Relaxed structures: InGaSSe

One point defect at a time was put into InGaSSe: S vacancy; H interstitial. The perfect cell has 28 atoms. Its lattice was held, and the atoms relaxed.

InGaSSe (R3m), relaxed in PBE+D3(BJ) (VASP):
{"group": "R3m", "cell": {"a": 3.801, "c": 24.067}, "sites": [["Ga", "3a", 0, 0, 0.1149], ["In", "3a", 0, 0, 0.0059], ["S", "3a", 0, 0, 0.823], ["Se", "3a", 0, 0, 0.6138]]}

A neutral S vacancy in InGaSSe (R3m), 28-atom cell, relaxed in PBE+D3(BJ) (VASP):
{"group": "R3", "cell": {"a": 10.057, "c": 24.067}, "sites": [["Ga", "3a", 0, 0, 0.2593], ["Ga", "9b", 0.043, 0.2154, 0.9249], ["Ga", "9b", 0.143, 0.7164, 0.2588], ["In", "3a", 0, 0, 0.1507], ["In", "9b", 0.0462, 0.2294, 0.8136], ["In", "9b", 0.1448, 0.7173, 0.15], ["S", "9b", 0.0519, 0.2444, 0.6313], ["S", "9b", 0.1423, 0.7189, 0.9654], ["Se", "3a", 0, 0, 0.7494], ["Se", "9b", 0.0502, 0.2388, 0.4244], ["Se", "9b", 0.1439, 0.7139, 0.7577]]}

A neutral H interstitial in InGaSSe (R3m), 28-atom cell, relaxed in PBE+D3(BJ) (VASP):
{"group": "R3", "cell": {"a": 10.057, "c": 24.067}, "sites": [["Ga", "3a", 0, 0, 0.5586], ["Ga", "9b", 0.046, 0.2381, 0.2092], ["Ga", "9b", 0.1404, 0.7105, 0.5422], ["H", "3a", 0, 0, 0.4884], ["In", "3a", 0, 0, 0.4088], ["In", "9b", 0.0464, 0.2388, 0.1005], ["In", "9b", 0.1407, 0.7125, 0.4333], ["S", "3a", 0, 0, 0.2493], ["S", "9b", 0.0431, 0.2348, 0.9165], ["S", "9b", 0.1338, 0.7175, 0.2526], ["Se", "3a", 0, 0, 0.0423], ["Se", "9b", 0.0447, 0.2365, 0.7077], ["Se", "9b", 0.1289, 0.7198, 0.0351]]}
